Relaxed structures: Cu3Sn

Hydrostatic pressure was applied to Cu3Sn. The atoms and the lattice relaxed at each pressure.

Cu3Sn (Pmmn), at 3 GPa, relaxed in PBE (VASP):
{"group": "Pmmn", "origin": 2, "cell": {"a": 4.314, "b": 5.449, "c": 4.851}, "sites": [["Cu", "2b", 0.25, 0.75, 0.2991], ["Cu", "4e", 0.25, 0.0025, 0.8456], ["Sn", "2a", 0.25, 0.25, 0.3447]]}

Cu3Sn (Pmmn), at 6 GPa, relaxed in PBE (VASP):
{"group": "Pmmn", "origin": 2, "cell": {"a": 4.295, "b": 5.409, "c": 4.795}, "sites": [["Cu", "2b", 0.25, 0.75, 0.3019], ["Cu", "4e", 0.25, 0.002, 0.8446], ["Sn", "2a", 0.25, 0.25, 0.3436]]}

Cu3Sn (Pmmn), at 9 GPa, relaxed in PBE (VASP):
{"group": "Pmmn", "origin": 2, "cell": {"a": 4.275, "b": 5.373, "c": 4.75}, "sites": [["Cu", "2b", 0.25, 0.75, 0.3039], ["Cu", "4e", 0.25, 0.0016, 0.844], ["Sn", "2a", 0.25, 0.25, 0.343]]}
